Relaxed structures from a DFT study of Si on Sn's site in SnO (P4/nmm)

They can include metastable forms and reference structures, such as a clean host or a free molecule. Learned potentials proposed many of the starting structures, and made any amorphous part.

A periodic cell (O24SiSn23, charge +2), relaxed in r2SCAN+rVV10:
48
Lattice="7.5891 -3.7946 4.7668 3.7946 7.5891 -4.7668 -3.7946 7.5891 4.7668" pbc="T T T"
Sn 2.976 2.94 -1.217
Sn 2.85 6.707 -1.092
Sn 6.564 6.654 -1.072
Sn 2.854 10.385 -1.089
O 0.991 2.639 -0.167
Si 0.97 0.941 -0.012
O 8.557 2.922 0.035
O 2.823 4.731 -0.023
O 8.532 6.589 0.028
O 2.829 12.346 0.009
O 4.707 2.794 0.058
O 6.581 4.743 0.101
O 0.952 6.644 0.083
O 4.696 6.649 0.122
O 6.64 8.512 0.122
O 2.833 8.554 0.123
O 0.937 10.436 0.084
O 4.737 10.441 0.093
Sn 4.759 0.951 1.222
Sn 0.977 4.739 1.176
Sn 4.694 4.743 1.237
Sn 8.475 4.756 1.238
Sn 0.958 12.344 1.168
Sn 0.952 8.544 1.254
Sn 4.728 8.543 1.254
Sn 6.515 10.356 3.543
Sn 6.521 -0.874 3.577
Sn -0.806 6.537 3.561
Sn 2.834 2.809 3.693
Sn 6.64 2.855 3.693
Sn 6.642 6.612 3.686
Sn 2.893 6.658 3.69
Sn 2.83 10.446 3.685
O -2.84 6.836 4.599
O 6.865 -2.835 4.718
O -1.121 8.514 4.682
O 6.687 0.898 4.798
O 2.866 4.743 4.832
O 0.958 6.681 4.807
O 6.665 8.584 4.762
O 4.754 2.82 4.854
O 6.63 4.729 4.856
O 4.769 6.655 4.872
O 2.886 8.57 4.866
Sn 4.748 0.924 5.994
Sn 0.952 4.743 5.974
Sn 4.744 4.736 5.973
Sn 4.782 8.576 5.993

A periodic cell (O24SiSn23, charge +1, atomic moments summing to 0.5 μB), relaxed in r2SCAN+rVV10:
48
Lattice="7.5891 -3.7946 4.7668 3.7946 7.5891 -4.7668 -3.7946 7.5891 4.7668" pbc="T T T"
Sn 2.87 2.86 -1.152
Sn 6.583 6.631 -1.115
Sn 2.837 6.676 -1.122
Sn 2.836 10.408 -1.114
O 2.686 0.934 0.04
O 0.967 2.654 0.031
O 4.7 2.795 0.029
O 8.576 2.912 0.016
O 2.801 4.715 -0.008
O 8.547 6.588 -0.005
O 6.627 8.508 0.047
O 4.732 10.447 0.042
O 2.813 12.363 0.016
O 6.596 4.733 0.076
O 0.95 6.642 0.066
O 4.698 6.633 0.068
O 2.836 8.549 0.07
O 0.937 10.436 0.069
Si 0.962 0.946 0.549
Sn 4.741 0.947 1.202
Sn 0.964 4.734 1.196
Sn 4.704 4.735 1.197
Sn 8.527 4.755 1.214
Sn 0.937 8.54 1.21
Sn 4.734 8.543 1.207
Sn 0.957 12.348 1.197
Sn 6.619 -0.942 3.623
Sn 2.818 2.807 3.622
Sn 6.662 2.838 3.644
Sn -0.917 6.617 3.615
Sn 6.665 6.637 3.643
Sn 2.881 6.678 3.647
Sn 6.621 10.432 3.612
Sn 2.84 10.445 3.671
O 6.822 -2.837 4.829
O 6.701 0.899 4.784
O 4.752 2.808 4.763
O 6.643 4.731 4.779
O 2.856 4.754 4.752
O 0.944 6.695 4.766
O 4.783 6.67 4.801
O -2.843 6.829 4.796
O 2.884 8.572 4.84
O 6.696 8.587 4.76
Sn 4.745 0.931 5.925
Sn 4.744 4.728 5.913
Sn 0.966 4.759 5.919
Sn 4.785 8.564 5.953

A periodic cell (O24SiSn23), relaxed in r2SCAN+rVV10:
48
Lattice="7.5891 -3.7946 4.7668 3.7946 7.5891 -4.7668 -3.7946 7.5891 4.7668" pbc="T T T"
Sn 2.873 2.824 -1.173
Sn 2.801 6.651 -1.178
Sn 6.572 6.661 -1.197
Sn 2.784 10.44 -1.182
O 0.96 2.57 -0.034
O 4.732 2.808 0.02
O 8.5 2.845 0.003
O 2.793 4.679 -0.023
O 6.595 4.739 -0.017
O 4.68 6.636 -0.009
O 8.479 6.656 -0.021
O 2.793 8.549 -0.024
O 6.585 8.557 -0.022
O 2.753 12.403 -0.025
O 2.791 0.941 0.077
O 10.383 4.758 0.069
O 0.938 6.608 0.057
O 0.918 10.46 0.075
Si 1.101 0.962 0.811
Sn 4.723 4.741 1.143
Sn 4.699 8.564 1.121
Sn 4.752 0.931 1.191
Sn 0.942 4.688 1.158
Sn 8.506 4.763 1.163
Sn 0.92 8.533 1.157
Sn 0.93 12.39 1.172
Sn 6.597 -1.026 3.624
Sn 2.798 2.824 3.552
Sn 6.669 2.806 3.61
Sn 2.855 6.638 3.614
Sn -0.952 6.66 3.585
Sn 6.678 6.667 3.606
Sn 2.827 10.428 3.626
Sn 6.603 10.525 3.624
O 4.774 2.811 4.724
O 0.883 2.886 4.717
O 6.66 4.732 4.704
O 0.929 6.656 4.741
O 4.789 6.662 4.735
O 6.692 8.629 4.74
O 6.693 0.856 4.752
O 2.852 4.749 4.765
O -2.856 6.934 4.754
O 2.847 8.515 4.783
Sn 4.721 0.945 5.888
Sn 4.762 4.724 5.869
Sn 0.928 4.756 5.892
Sn 4.76 8.543 5.911

A periodic cell (O24SiSn23), relaxed in r2SCAN+rVV10:
48
Lattice="7.5891 -3.7946 4.7668 3.7946 7.5891 -4.7668 -3.7946 7.5891 4.7668" pbc="T T T"
Sn 2.894 6.632 -1.189
Sn 6.638 6.57 -1.167
Sn 2.873 10.368 -1.173
Sn 2.73 2.865 -1.122
O 0.919 6.635 -0.077
O 2.471 0.944 0.006
O 4.631 2.755 0.019
O 0.913 3.053 -0.016
O 2.878 4.781 0.02
O 8.593 6.506 0.022
O 4.792 6.612 0.008
O 2.879 8.489 0.017
O 0.958 10.348 0.002
O 2.828 12.299 -0.015
O 6.612 4.635 0.079
O 0.946 14.205 0.181
Si 0.945 0.68 0.886
Sn 0.937 8.477 1.138
Sn 4.79 8.508 1.117
Sn 4.692 0.948 1.212
Sn 4.711 4.732 1.188
Sn 8.557 4.694 1.184
Sn 0.939 4.796 1.15
Sn 0.97 12.227 1.199
Sn 2.819 2.831 3.56
Sn 6.57 2.841 3.62
Sn -1.01 6.608 3.611
Sn 6.648 6.593 3.621
Sn 2.831 6.704 3.62
Sn 6.689 10.39 3.605
Sn 6.692 -0.927 3.651
Sn 2.81 10.394 3.669
O 2.887 0.889 4.687
O 2.791 4.83 4.722
O 0.845 6.738 4.736
O 6.706 8.498 4.749
O 4.841 10.461 4.727
O 6.983 -2.863 4.786
O 6.544 0.997 4.79
O 0.978 2.821 4.757
O 4.659 2.877 4.791
O 6.592 4.708 4.782
O 4.755 6.674 4.757
O 2.845 8.565 4.884
Sn 4.708 0.934 5.914
Sn 0.938 4.739 5.881
Sn 4.685 4.764 5.916
Sn 4.798 8.54 5.933

A periodic cell (O50SiSn49), relaxed in r2SCAN+rVV10:
100
Lattice="0 -11.3837 4.7668 -7.5891 3.7946 9.5336 -11.3837 3.7946 -4.7668" pbc="T T T"
Sn -12.373 -0.935 -1.153
Sn -8.513 -0.936 -1.151
Sn -12.316 2.849 -1.207
Sn -8.565 2.847 -1.204
O -10.438 -4.505 -0.062
O -10.443 -0.951 -0.059
O -12.406 -2.786 0.001
O -8.468 -2.787 0.018
O -4.754 -2.846 -0.037
O -6.609 -0.906 0.019
O -2.787 -0.889 -0.019
O -12.351 0.939 0.006
O -8.547 0.939 -0.002
O -10.444 2.83 -0.027
O -14.241 2.86 -0.025
O -4.721 0.961 0.074
Si -10.44 -6.952 0.87
Sn -2.85 -2.86 1.137
Sn -10.439 -2.8 1.146
Sn -10.446 0.94 1.126
Sn -14.249 0.977 1.136
Sn -14.213 4.747 1.117
Sn -6.667 -6.641 1.193
Sn -6.636 -2.828 1.158
Sn -2.815 0.95 1.194
Sn -6.662 0.978 1.165
Sn -4.705 -8.575 3.635
Sn -0.869 -8.507 3.634
Sn -12.305 -4.751 3.558
Sn -8.558 -4.765 3.562
Sn -4.745 -4.75 3.609
Sn -12.345 -0.958 3.6
Sn -8.544 -0.944 3.594
Sn -4.753 -0.927 3.604
Sn -16.125 2.839 3.605
Sn -12.357 2.86 3.605
Sn -8.554 2.852 3.599
O -6.636 -8.547 4.731
O -8.545 -6.653 4.733
O -4.703 -6.689 4.749
O -12.325 -6.648 4.713
O -14.224 -4.755 4.73
O -6.623 -4.772 4.749
O -10.431 -4.745 4.736
O -8.535 -2.849 4.737
O -4.771 -2.823 4.721
O -10.44 -0.945 4.746
O -12.343 0.948 4.744
O -6.647 2.84 4.734
O -0.585 -10.454 4.772
O -2.755 -8.625 4.783
O -2.9 -4.71 4.782
O -12.33 -2.848 4.756
O -14.237 -0.962 4.768
O -6.655 -0.929 4.754
O -16.116 0.946 4.756
O -8.567 0.965 4.757
O -4.752 0.955 4.78
O -14.235 2.851 4.777
O -10.47 2.866 4.755
O -16.147 4.733 4.763
O -12.376 4.794 4.756
O -18.03 6.604 4.894
Sn -6.643 -6.666 5.884
Sn -10.441 -6.65 5.876
Sn -2.844 -6.635 5.924
Sn -14.23 -2.869 5.894
Sn -10.433 -2.85 5.891
Sn -6.652 -2.853 5.885
Sn -14.23 0.936 5.914
Sn -10.457 0.953 5.898
Sn -6.658 0.955 5.905
Sn -14.256 4.753 5.912
Sn -18.032 4.668 5.961
Sn -4.741 -8.553 8.364
Sn -16.156 -4.771 8.364
Sn -12.344 -4.71 8.388
Sn -8.542 -4.747 8.366
Sn -4.734 -4.747 8.361
Sn -12.36 -0.984 8.405
Sn -8.551 -0.965 8.365
Sn -16.206 -0.916 8.407
Sn -8.527 2.813 8.373
Sn -12.336 2.884 8.393
O -4.742 -6.657 9.493
O -8.543 -6.64 9.524
O -14.32 -4.657 9.505
O -10.433 -4.742 9.523
O -6.634 -4.744 9.505
O -16.504 -2.855 9.537
O -8.539 -2.853 9.516
O -10.443 -0.964 9.534
O -6.645 -0.97 9.509
O -8.536 0.929 9.535
O -12.342 -2.858 9.614
O -14.298 -1.026 9.558
Sn -10.443 -6.628 10.673
Sn -6.635 -6.642 10.654
Sn -10.415 -2.858 10.704
Sn -6.638 -2.859 10.663

A periodic cell (O50SiSn49, charge +2), relaxed in r2SCAN+rVV10:
100
Lattice="0 -11.3837 4.7668 -7.5891 3.7946 9.5336 -11.3837 3.7946 -4.7668" pbc="T T T"
Sn -12.314 -0.921 -1.166
Sn -8.578 -0.917 -1.164
Sn -12.316 2.883 -1.155
Sn -8.573 2.894 -1.151
O -10.422 -4.958 -0.199
O -12.29 -2.892 -0.062
O -8.595 -2.876 -0.055
Si -10.427 -6.647 -0.032
O -4.749 -2.839 -0.009
O -6.703 -0.965 -0.017
O -10.447 -0.945 0.039
O -2.84 -0.907 -0.049
O -4.792 0.941 0.022
O -12.325 0.973 -0.031
O -8.573 0.977 -0.034
O -14.228 2.851 -0.029
O -10.443 2.874 0.025
Sn -6.612 -6.63 1.148
Sn -10.444 -2.831 1.139
Sn -6.657 -2.85 1.132
Sn -2.841 -2.838 1.132
Sn -2.903 0.94 1.148
Sn -14.223 0.951 1.125
Sn -6.701 0.96 1.145
Sn -14.238 4.731 1.137
Sn -10.45 0.983 1.16
Sn -1.056 -8.467 3.497
Sn -4.787 -8.553 3.606
Sn -12.313 -4.773 3.614
Sn -8.561 -4.774 3.614
Sn -4.731 -4.763 3.591
Sn -12.332 -0.967 3.595
Sn -8.55 -0.969 3.6
Sn -4.746 -0.956 3.601
Sn -16.139 2.814 3.599
Sn -8.547 2.847 3.603
Sn -12.349 2.86 3.594
O -18.021 6.842 4.572
O -0.739 -10.437 4.658
O -2.837 -8.607 4.719
O -4.716 -6.664 4.749
O -14.224 -4.76 4.743
O -6.63 -4.767 4.725
O -2.811 -4.765 4.74
O -12.325 -2.869 4.744
O -8.544 -2.875 4.747
O -4.729 -2.866 4.731
O -14.218 -0.963 4.747
O -6.647 -0.968 4.739
O -16.129 0.926 4.747
O -12.347 0.945 4.732
O -8.547 0.937 4.737
O -4.756 0.933 4.75
O -10.455 2.849 4.746
O -16.168 4.778 4.72
O -6.667 -8.526 4.751
O -12.34 -6.64 4.804
O -8.544 -6.63 4.817
O -10.44 -4.755 4.796
O -10.444 -0.955 4.754
O -6.637 2.843 4.753
O -14.259 2.857 4.761
O -12.359 4.763 4.763
Sn -2.838 -6.655 5.897
Sn -6.635 -6.639 5.923
Sn -14.214 -2.864 5.894
Sn -10.435 -2.853 5.917
Sn -6.638 -2.873 5.89
Sn -14.225 0.942 5.887
Sn -10.451 0.942 5.882
Sn -6.651 0.933 5.89
Sn -18.02 4.729 5.906
Sn -14.24 4.751 5.905
Sn -10.442 -6.633 5.966
Sn -16.012 -4.837 8.263
Sn -16.021 -0.854 8.259
Sn -8.645 2.752 8.265
Sn -4.739 -8.554 8.371
Sn -8.533 -4.767 8.377
Sn -4.733 -4.767 8.358
Sn -12.297 -4.728 8.375
Sn -12.293 -0.951 8.363
Sn -8.508 -0.976 8.362
Sn -12.387 2.852 8.368
O -16.32 -2.856 9.423
O -4.739 -6.662 9.522
O -6.628 -4.777 9.523
O -14.245 -4.687 9.502
O -10.427 -4.747 9.54
O -8.52 -2.861 9.515
O -14.248 -0.986 9.49
O -10.394 -0.928 9.52
O -8.49 0.988 9.491
O -8.536 -6.653 9.553
O -12.302 -2.826 9.559
O -6.635 -0.96 9.574
Sn -10.448 -6.65 10.675
Sn -6.631 -6.659 10.655
Sn -6.632 -2.883 10.675
Sn -10.405 -2.838 10.677

A periodic cell (O50SiSn49, charge +1, atomic moments summing to 0.5 μB), relaxed in r2SCAN+rVV10:
100
Lattice="0 -11.3837 4.7668 -7.5891 3.7946 9.5336 -11.3837 3.7946 -4.7668" pbc="T T T"
Sn -12.325 2.874 -1.156
Sn -8.57 2.879 -1.157
Sn -12.312 -0.942 -1.138
Sn -8.582 -0.942 -1.133
O -10.439 -4.945 -0.014
O -12.289 -2.898 -0.025
O -8.602 -2.889 -0.009
O -4.749 -2.841 0.017
O -6.697 -0.971 0.008
O -2.83 -0.91 -0.024
O -4.778 0.934 0.044
O -12.331 0.963 -0.008
O -8.571 0.966 -0.011
O -14.235 2.852 -0.002
O -10.447 2.867 0.015
O -10.449 -0.953 0.065
Si -10.436 -6.643 0.509
Sn -14.223 0.952 1.145
Sn -6.65 -6.628 1.185
Sn -10.45 -2.867 1.185
Sn -6.662 -2.856 1.158
Sn -2.831 -2.832 1.151
Sn -2.855 0.936 1.182
Sn -10.451 0.976 1.171
Sn -6.69 0.956 1.162
Sn -14.242 4.743 1.156
Sn -4.766 -8.566 3.629
Sn -0.982 -8.536 3.581
Sn -12.322 -4.764 3.611
Sn -8.562 -4.767 3.612
Sn -4.731 -4.762 3.615
Sn -12.339 -0.954 3.62
Sn -8.549 -0.96 3.62
Sn -4.745 -0.953 3.618
Sn -16.153 2.837 3.623
Sn -8.551 2.85 3.605
Sn -12.359 2.862 3.617
O -6.632 -4.764 4.747
O -6.641 2.844 4.747
O -16.181 4.79 4.749
O -0.772 -10.442 4.786
O -2.827 -8.607 4.752
O -6.66 -8.535 4.767
O -4.719 -6.669 4.766
O -12.345 -6.638 4.794
O -8.548 -6.634 4.8
O -14.232 -4.752 4.762
O -10.445 -4.751 4.787
O -2.816 -4.768 4.766
O -12.334 -2.858 4.765
O -8.547 -2.863 4.766
O -4.732 -2.863 4.752
O -14.229 -0.954 4.769
O -6.646 -0.958 4.762
O -10.446 -0.946 4.776
O -16.133 0.934 4.764
O -8.55 0.948 4.758
O -4.754 0.943 4.763
O -12.354 0.956 4.763
O -14.269 2.867 4.783
O -10.458 2.855 4.759
O -12.365 4.77 4.782
O -18.022 6.839 4.754
Sn -2.837 -6.662 5.916
Sn -6.642 -6.644 5.924
Sn -14.229 -2.858 5.909
Sn -10.441 -2.852 5.927
Sn -6.643 -2.868 5.906
Sn -14.242 0.944 5.916
Sn -6.649 0.949 5.905
Sn -10.448 0.955 5.908
Sn -18.024 4.76 5.947
Sn -14.254 4.762 5.924
Sn -10.447 -6.635 5.951
Sn -16.098 -4.754 8.348
Sn -16.104 -0.929 8.349
Sn -8.566 2.829 8.346
Sn -4.741 -8.547 8.372
Sn -8.542 -4.755 8.376
Sn -4.739 -4.753 8.366
Sn -12.321 -4.718 8.4
Sn -12.311 -0.954 8.397
Sn -8.507 -0.957 8.388
Sn -12.37 2.852 8.394
O -4.738 -6.652 9.516
O -8.547 -6.647 9.54
O -6.637 -4.76 9.514
O -14.261 -4.681 9.529
O -8.528 -2.856 9.53
O -14.258 -0.986 9.52
O -10.396 -0.925 9.542
O -8.483 0.995 9.519
O -10.432 -4.742 9.552
O -16.305 -2.842 9.551
O -12.313 -2.826 9.586
O -6.638 -0.953 9.594
Sn -6.637 -6.65 10.666
Sn -10.444 -6.643 10.688
Sn -6.64 -2.878 10.691
Sn -10.409 -2.841 10.701

A periodic cell (O24SiSn23), relaxed in r2SCAN+rVV10:
48
Lattice="7.5891 -3.7946 4.7668 3.7946 7.5891 -4.7668 -3.7946 7.5891 4.7668" pbc="T T T"
Sn 2.828 2.839 -1.15
Sn 6.599 6.615 -1.176
Sn 2.832 6.657 -1.164
Sn 2.837 10.424 -1.168
O 2.69 0.945 0.044
O 4.7 2.807 0.006
O 8.579 2.891 -0.016
O 2.8 4.709 -0.003
O 4.712 6.623 0.007
O 8.564 6.59 -0.028
O 2.838 8.545 0.007
O 6.637 8.507 -0.026
O 0.943 10.441 0.047
O 0.948 2.684 0.058
O 6.619 4.718 0.061
O 0.941 6.64 0.051
Si 0.955 0.953 0.8
Sn 4.745 8.542 1.136
Sn 4.701 0.95 1.18
Sn 0.953 4.711 1.181
Sn 4.713 4.735 1.168
Sn 8.576 4.751 1.175
Sn 0.944 8.543 1.169
Sn 0.957 12.372 1.18
Sn 6.658 -0.972 3.615
Sn 2.824 2.815 3.566
Sn 6.662 2.837 3.634
Sn -0.97 6.649 3.615
Sn 6.67 6.647 3.628
Sn 2.862 6.677 3.627
Sn 2.837 10.444 3.65
Sn 6.666 10.458 3.612
O 2.85 4.772 4.745
O 0.926 6.693 4.747
O 6.692 8.579 4.748
O 6.8 -2.843 4.821
O 6.684 0.906 4.762
O 4.758 2.822 4.762
O 0.941 2.864 4.754
O 6.642 4.741 4.761
O -0.982 4.783 4.77
O 4.774 6.671 4.769
O -2.846 6.805 4.827
O 2.859 8.565 4.818
Sn 4.745 0.924 5.899
Sn 4.737 4.737 5.899
Sn 0.955 4.762 5.899
Sn 4.778 8.565 5.924

A periodic cell (O24SiSn23, charge +2), relaxed in HSE06:
48
Lattice="7.5891 -3.7946 4.7668 3.7946 7.5891 -4.7668 -3.7946 7.5891 4.7668" pbc="T T T"
Sn 2.967 2.94 -1.202
Sn 6.573 6.638 -1.056
Sn 2.842 6.696 -1.082
Sn 2.849 10.399 -1.074
O 0.991 2.63 -0.175
Si 0.972 0.943 -0.05
O 8.556 2.925 0.036
O 2.816 4.727 -0.019
O 8.537 6.579 0.036
O 2.827 12.357 0.014
O 4.702 2.795 0.053
O 6.573 4.736 0.112
O 0.951 6.648 0.081
O 4.693 6.646 0.113
O 6.639 8.508 0.108
O 2.835 8.554 0.109
O 0.937 10.433 0.088
O 4.739 10.443 0.087
Sn 4.775 0.954 1.201
Sn 4.688 4.746 1.228
Sn 0.972 4.759 1.163
Sn 8.458 4.75 1.231
Sn 0.951 8.541 1.237
Sn 4.729 8.541 1.238
Sn 0.959 12.33 1.16
Sn 6.523 -0.877 3.598
Sn -0.811 6.544 3.574
Sn 6.523 10.364 3.574
Sn 2.848 2.825 3.714
Sn 6.64 2.857 3.711
Sn 6.645 6.611 3.705
Sn 2.895 6.651 3.709
Sn 2.828 10.45 3.697
O -2.834 6.847 4.595
O 6.877 -2.83 4.713
O -1.133 8.516 4.676
O 6.688 0.896 4.799
O 2.871 4.748 4.847
O 0.955 6.686 4.803
O 6.67 8.584 4.765
O 4.761 2.818 4.862
O 6.627 4.728 4.853
O 4.773 6.649 4.873
O 2.89 8.572 4.855
Sn 4.74 0.923 5.978
Sn 0.957 4.743 5.964
Sn 4.75 4.732 5.973
Sn 4.775 8.568 5.972

A periodic cell (O24SiSn23, charge +1, net moment 1 μB), relaxed in HSE06:
48
Lattice="7.5891 -3.7946 4.7668 3.7946 7.5891 -4.7668 -3.7946 7.5891 4.7668" pbc="T T T"
Sn 2.872 2.86 -1.142
Sn 6.589 6.621 -1.101
Sn 2.836 6.669 -1.109
Sn 2.839 10.418 -1.107
O 2.671 0.936 0.027
O 0.969 2.642 0.016
O 4.697 2.791 0.028
O 8.576 2.912 0.014
O 2.798 4.707 -0.005
O 8.554 6.584 0.003
O 6.63 8.504 0.041
O 4.736 10.451 0.038
O 2.809 12.372 0.02
O 6.594 4.724 0.085
O 0.951 6.644 0.068
O 4.698 6.627 0.067
O 2.84 8.552 0.057
O 0.939 10.436 0.067
Si 0.962 0.948 0.524
Sn 4.743 0.949 1.189
Sn 0.962 4.74 1.179
Sn 4.703 4.733 1.189
Sn 8.528 4.751 1.199
Sn 0.943 8.541 1.192
Sn 4.736 8.544 1.186
Sn 0.953 12.344 1.18
Sn 6.617 -0.943 3.638
Sn 2.831 2.816 3.64
Sn -0.918 6.62 3.629
Sn 6.618 10.433 3.626
Sn 6.66 2.842 3.668
Sn 6.662 6.635 3.663
Sn 2.877 6.671 3.663
Sn 2.838 10.444 3.682
O 6.837 -2.836 4.813
O 6.701 0.896 4.784
O 4.758 2.808 4.782
O 6.639 4.732 4.787
O 2.856 4.759 4.766
O 0.938 6.698 4.771
O 4.78 6.669 4.802
O -2.845 6.843 4.783
O 2.881 8.571 4.837
O 6.694 8.589 4.759
Sn 4.742 0.932 5.92
Sn 4.745 4.734 5.913
Sn 0.965 4.754 5.914
Sn 4.779 8.56 5.938

A periodic cell (O24SiSn23), relaxed in HSE06:
48
Lattice="7.5891 -3.7946 4.7668 3.7946 7.5891 -4.7668 -3.7946 7.5891 4.7668" pbc="T T T"
Sn 2.915 6.634 -1.196
Sn 6.649 6.583 -1.169
Sn 2.896 10.358 -1.179
Sn 2.721 2.855 -1.095
O 0.909 3.175 -0.069
O 0.91 6.644 -0.096
O 2.394 0.94 -0.005
O 4.616 2.726 0.034
O 2.902 4.802 0.02
O 4.814 6.618 -0.006
O 2.895 8.485 0.005
O 0.965 10.339 -0.027
O 2.855 12.286 -0.022
O 6.59 4.607 0.091
O 8.598 6.471 0.052
O 0.953 14.147 0.192
Si 0.948 0.584 0.895
Sn 0.942 4.842 1.133
Sn 0.941 8.479 1.109
Sn 4.797 8.498 1.098
Sn 4.751 0.95 1.224
Sn 4.699 4.735 1.172
Sn 8.482 4.685 1.193
Sn 0.975 12.189 1.171
Sn 2.819 2.829 3.559
Sn 6.551 2.847 3.64
Sn -0.992 6.616 3.632
Sn 6.637 6.592 3.624
Sn 2.83 6.704 3.631
Sn 6.686 10.401 3.633
Sn 6.689 -0.94 3.693
Sn 2.794 10.388 3.685
O 2.904 0.885 4.662
O 2.767 4.853 4.716
O 0.839 6.775 4.748
O 6.701 8.483 4.746
O 4.851 10.479 4.737
O 7.062 -2.872 4.783
O 6.501 1.023 4.802
O 0.997 2.809 4.757
O 4.629 2.901 4.797
O 6.583 4.713 4.787
O 4.748 6.677 4.752
O 2.863 8.577 4.903
Sn 4.692 0.947 5.908
Sn 0.942 4.734 5.877
Sn 4.673 4.772 5.91
Sn 4.816 8.535 5.929

A periodic cell (O24SiSn23), relaxed in HSE06:
48
Lattice="7.5891 -3.7946 4.7668 3.7946 7.5891 -4.7668 -3.7946 7.5891 4.7668" pbc="T T T"
Sn 2.83 2.833 -1.123
Sn 6.599 6.622 -1.142
Sn 2.833 6.655 -1.136
Sn 2.838 10.422 -1.136
O 4.699 2.805 0.025
O 8.58 2.894 0.008
O 2.802 4.702 0.012
O 4.709 6.623 0.021
O 8.568 6.587 -0.003
O 2.833 8.546 0.021
O 6.635 8.509 -0.007
O 2.81 12.379 0.021
O 2.693 0.941 0.05
O 0.959 2.668 0.058
O 6.613 4.714 0.073
O 0.939 6.636 0.07
O 0.938 10.441 0.065
Si 0.964 0.953 0.825
Sn 4.74 8.541 1.137
Sn 4.695 0.948 1.177
Sn 0.959 4.705 1.181
Sn 4.717 4.738 1.174
Sn 8.573 4.752 1.18
Sn 0.946 8.542 1.178
Sn 0.956 12.374 1.177
Sn 6.657 -0.976 3.649
Sn 2.824 2.81 3.596
Sn -0.965 6.652 3.645
Sn 6.663 10.463 3.647
Sn 6.662 2.834 3.663
Sn 6.669 6.649 3.66
Sn 2.866 6.674 3.658
Sn 2.839 10.442 3.68
O 6.809 -2.839 4.838
O 6.689 0.897 4.783
O 4.767 2.819 4.784
O 0.944 2.863 4.766
O 6.645 4.738 4.777
O 2.857 4.774 4.768
O 0.931 6.688 4.765
O 4.779 6.672 4.79
O -2.843 6.821 4.829
O 2.865 8.566 4.832
O 6.689 8.588 4.767
Sn 4.743 0.927 5.903
Sn 4.74 4.735 5.908
Sn 0.957 4.756 5.902
Sn 4.774 8.561 5.935

A periodic cell (O24SiSn23, charge +2), relaxed in DD-RSH-CAM:
48
Lattice="7.5891 -3.7946 4.7668 3.7946 7.5891 -4.7668 -3.7946 7.5891 4.7668" pbc="T T T"
Sn 2.961 2.942 -1.181
Sn 2.841 6.692 -1.065
Sn 2.849 10.401 -1.056
Sn 6.577 6.638 -1.039
O 0.992 2.614 -0.185
Si 0.974 0.943 -0.059
O 4.702 2.794 0.047
O 8.557 2.925 0.036
O 2.813 4.726 -0.012
O 8.54 6.576 0.041
O 2.823 12.357 0.018
O 6.574 4.735 0.112
O 0.95 6.648 0.081
O 4.695 6.644 0.109
O 6.642 8.508 0.106
O 2.833 8.553 0.105
O 0.936 10.432 0.091
O 4.739 10.445 0.088
Sn 4.779 0.955 1.183
Sn 4.691 4.747 1.21
Sn 8.451 4.749 1.222
Sn 0.968 4.768 1.154
Sn 0.952 8.541 1.222
Sn 4.729 8.54 1.215
Sn 0.957 12.323 1.153
Sn 6.526 -0.879 3.619
Sn -0.816 6.544 3.597
Sn 6.528 10.364 3.595
Sn 2.849 2.829 3.734
Sn 6.639 2.859 3.727
Sn 2.893 6.646 3.725
Sn 6.646 6.61 3.723
Sn 2.829 10.45 3.71
O -2.834 6.864 4.588
O 6.896 -2.83 4.696
O -1.149 8.517 4.659
O 6.689 0.897 4.798
O 0.954 6.686 4.801
O 2.89 8.572 4.849
O 6.669 8.584 4.768
O 4.763 2.82 4.864
O 2.871 4.748 4.853
O 6.628 4.728 4.853
O 4.773 6.648 4.869
Sn 4.738 0.926 5.965
Sn 0.957 4.742 5.951
Sn 4.752 4.734 5.953
Sn 4.771 8.564 5.957

A periodic cell (O24SiSn23, charge +1, net moment 1 μB), relaxed in DD-RSH-CAM:
48
Lattice="7.5891 -3.7946 4.7668 3.7946 7.5891 -4.7668 -3.7946 7.5891 4.7668" pbc="T T T"
Sn 2.87 2.861 -1.123
Sn 6.592 6.62 -1.082
Sn 2.834 6.664 -1.093
Sn 2.838 10.419 -1.09
O 2.66 0.937 0.016
O 0.968 2.631 0.005
O 4.695 2.792 0.027
O 8.579 2.913 0.014
O 2.796 4.705 0.001
O 8.558 6.582 0.008
O 6.63 8.504 0.042
O 4.735 10.451 0.038
O 2.807 12.374 0.021
O 6.595 4.722 0.087
O 0.951 6.645 0.068
O 4.698 6.625 0.064
O 2.838 8.55 0.053
O 0.939 10.436 0.069
Si 0.962 0.948 0.499
Sn 4.743 0.951 1.171
Sn 0.96 4.742 1.166
Sn 4.705 4.735 1.173
Sn 8.528 4.749 1.185
Sn 0.944 8.541 1.177
Sn 4.734 8.543 1.166
Sn 0.953 12.343 1.167
Sn -0.919 6.622 3.649
Sn 6.62 10.433 3.645
Sn 6.617 -0.944 3.656
Sn 2.832 2.818 3.66
Sn 6.661 2.843 3.687
Sn 6.663 6.635 3.681
Sn 2.875 6.67 3.682
Sn 2.838 10.444 3.699
O 6.848 -2.836 4.801
O 6.703 0.895 4.784
O 4.76 2.81 4.784
O 6.641 4.733 4.788
O 2.855 4.76 4.771
O 0.935 6.699 4.773
O 4.782 6.67 4.799
O -2.845 6.854 4.774
O 2.881 8.571 4.834
O 6.695 8.59 4.763
Sn 4.741 0.934 5.905
Sn 4.746 4.736 5.897
Sn 0.965 4.753 5.898
Sn 4.776 8.558 5.921
